Co5AgPd (P21/m)

This crystal was modelled from Co5Pd2 (R-3m; itself made from Co by substitution) by replacing 50% of the Pd by Ag in an ordered pattern.

How was it computed?
Structure relaxed by PBE in a DFT program. Also run on that structure: r2SCAN+rVV10. Relaxed separately: the machine-learned potential MACE-MPA-0.

Computing times, on virtual CPUs of a shared Intel Xeon (Granite Rapids) server
Method | k-points | One run
PBE | 12×7×2 | 85 s on 12 CPUs
r2SCAN+rVV10 | 12×7×2 | 3.9 min on 8 CPUs
MACE-MPA-0 | n/a | under 1 s on 1 CPU
One run is the wall time to compute the 14-atom cell from scratch, at fixed geometry with those k-points, plus any analysis of its bands, orbitals and charges, which differs between methods.

The density of states is a broadened average over interpolated bands, and can be 20% or more from the value at the Fermi level itself. The spins were started parallel, and another order may lie lower.

Where are the atoms?
data_Co5AgPd
_symmetry_space_group_name_H-M 'P21/m'
_symmetry_Int_Tables_number 11
_cell_length_a 4.55
_cell_length_b 2.633
_cell_length_c 14.919
_cell_angle_alpha 90
_cell_angle_beta 96.04
_cell_angle_gamma 90
loop_
_atom_site_label
_atom_site_fract_x
_atom_site_fract_y
_atom_site_fract_z
Co1 0.2459 0.25 0.9988
Co2 0.455 0.75 0.1285
Co3 0.97 0.25 0.1323
Co4 0.1016 0.25 0.5631
Co5 0.3915 0.25 0.4361
Ag1 0.6773 0.25 0.2825
Pd1 0.1779 0.75 0.2837

What does the calculation predict?
Property | PBE | MACE-MPA-0 | r2SCAN+rVV10
Formation energy (eV/atom) | 0.185 | 0.186 | n/a
Spin moment per atom (μB) | 1.26 | n/a | 1.38
Volume per atom (Å³) | 12.69 | 12.76 | n/a
Bulk modulus (GPa) | n/a | 165 | n/a
Density of states within 0.4 eV of E_F (states/eV per atom) | 1.02 | n/a | 0.86

It has no band gap in PBE, and the states at the Fermi level are mainly Co d.

What is known of its stability?
At 0 K, MACE-MPA-0 finds no imaginary vibration at the zone centre. In PBE it is unstable against its elements.